Relaxed structures: Cu2InScO4

Films of Cu2InScO4 with (11-20) faces were cut to different thicknesses. Each has the bulk's composition, and bare surfaces. The in-plane lattice was held at the bulk's, and all atoms relaxed.

The (11-20) surface of Cu2InScO4 (P-3m1), 5.0 Å film, relaxed in PBE (VASP):
24
Lattice="11.5846 0 0 0 5.7191 0 0 0 16.3019" pbc="T T F"
O 10.501 1.119 6.476
O 1.084 4.6 6.476
O 6.822 1.132 6.604
Cu 8.655 1.219 6.643
In 0 2.86 6.556
Cu 2.93 4.5 6.643
O 4.763 4.588 6.604
Sc 5.792 2.86 6.664
In 0 0 8.151
Sc 5.792 0 8.151
O 1.127 1.842 8.151
O 4.77 1.913 8.151
Cu 2.947 2.024 8.151
Cu 8.638 3.695 8.151
O 6.814 3.806 8.151
O 10.458 3.877 8.151
Sc 5.792 2.86 9.638
O 6.822 1.132 9.698
Cu 8.655 1.219 9.659
In 0 2.86 9.746
Cu 2.93 4.5 9.659
O 4.763 4.588 9.698
O 10.501 1.119 9.826
O 1.084 4.6 9.826

The (11-20) surface of Cu2InScO4 (P-3m1), 6.6 Å film, relaxed in PBE (VASP):
32
Lattice="11.5846 0 0 0 5.7191 0 0 0 17.9529" pbc="T T F"
O 10.511 1.126 6.404
O 1.073 4.593 6.404
O 6.836 1.141 6.58
Cu 8.67 1.211 6.612
In 0 2.86 6.644
Cu 2.914 4.508 6.612
O 4.749 4.578 6.58
Sc 5.792 2.86 6.828
Sc 5.792 0 7.934
In 0 0 7.981
O 1.1 1.865 8.223
O 4.772 1.872 8.216
O 6.812 3.847 8.216
O 10.485 3.854 8.223
Cu 2.94 1.905 8.286
Cu 8.644 3.815 8.286
O 6.812 0.988 9.737
Cu 8.644 0.955 9.667
O 10.485 0.994 9.73
O 1.1 4.725 9.73
O 4.772 4.732 9.737
Cu 2.94 4.764 9.667
In 0 2.86 9.972
Sc 5.792 2.86 10.019
Sc 5.792 0 11.125
In 0 0 11.309
Cu 2.914 1.648 11.341
Cu 8.67 4.071 11.341
O 4.749 1.718 11.373
O 6.836 4.001 11.373
O 1.073 1.734 11.548
O 10.511 3.985 11.548

The (11-20) surface of Cu2InScO4 (P-3m1), 8.3 Å film, relaxed in PBE (VASP):
40
Lattice="11.5846 0 0 0 5.7191 0 0 0 19.6039" pbc="T T F"
O 10.509 1.114 6.421
O 1.076 4.605 6.421
O 6.839 1.134 6.634
Cu 8.67 1.211 6.627
In 0 2.86 6.555
Cu 2.914 4.508 6.627
O 4.745 4.585 6.634
Sc 5.792 2.86 6.747
In 0 0 8.049
Sc 5.792 0 8.075
O 1.105 1.875 8.15
O 4.769 1.902 8.184
Cu 2.939 1.965 8.234
O 6.815 3.817 8.184
Cu 8.645 3.754 8.234
O 10.479 3.844 8.15
O 6.785 0.96 9.802
Cu 8.635 0.996 9.802
O 10.505 0.952 9.802
In 0 2.86 9.802
Sc 5.792 2.86 9.802
Cu 2.949 4.723 9.802
O 1.08 4.767 9.802
O 4.8 4.759 9.802
O 4.769 1.902 11.42
Cu 2.939 1.965 11.37
O 6.815 3.817 11.42
Cu 8.645 3.754 11.37
Sc 5.792 0 11.529
O 1.105 1.875 11.453
O 10.479 3.844 11.453
In 0 0 11.555
Sc 5.792 2.86 12.857
O 6.839 1.134 12.97
Cu 8.67 1.211 12.977
In 0 2.86 13.049
Cu 2.914 4.508 12.977
O 4.745 4.585 12.97
O 10.509 1.114 13.183
O 1.076 4.605 13.183
